Crystal record: Cs3RbIrCuC4 (P3m1)

Cs3RbIrCuC4 was derived from Rb4IrCuC4 (P-3m1; itself made from Cs2PtC2 by substitution) by replacing 75% of the Rb by Cs in an ordered pattern.

The geometry is from PBEsol (VASP, 520 eV cutoff) under symmetry constraints. Single-point runs followed with the hybrid HSE03 (VASP).

Computing times, on virtual CPUs of a shared server
Method | k-points | One run
PBEsol (VASP) | 5×5×3 | 2.9 min on 1 CPU
HSE03 (VASP) | 3×3×2 | 6.8 min on 4 CPUs
One run is the wall time to compute the 10-atom cell from scratch, at fixed geometry with those k-points, plus any analysis of its bands, orbitals and charges, which differs between methods.

The HSE03 k-mesh misses a band edge, which was reached by a step of 0.17 eV along the PBEsol bands. Spin-orbit coupling is left out of the properties listed below, though the crystal holds Ir. The formation energy's elemental references include diamond-cubic C.

Property | PBEsol | HSE03
Band gap (eV) | 0.87 | 1.29
Formation energy (eV/atom) | 0.220 | n/a
Volume per atom (Å³) | 27.34 | n/a
Harmonic-mean electron mass (m_e) | 0.460 | n/a
Harmonic-mean hole mass (m_e) | 0.59 | n/a

In PBEsol the gap is direct; the valence edge is mainly Ir d and C p.

In PBEsol it is unstable against its elements.

Trigonal, P3m1 (No. 156), with a = 5.586 Å, c = 10.118 Å
C 1a (0, 0, 0.1794), 1a (0, 0, 0.3061), 1a (0, 0, 0.6925), 1a (0, 0, 0.8194)
Cu 1a (0, 0, 0.9994)
Cs 1b (1/3, 2/3, 0.1744), 1c (2/3, 1/3, 0.3852), 1c (2/3, 1/3, 0.8260)
Rb 1b (1/3, 2/3, 0.6178)
Ir 1a (0, 0, 0.4999)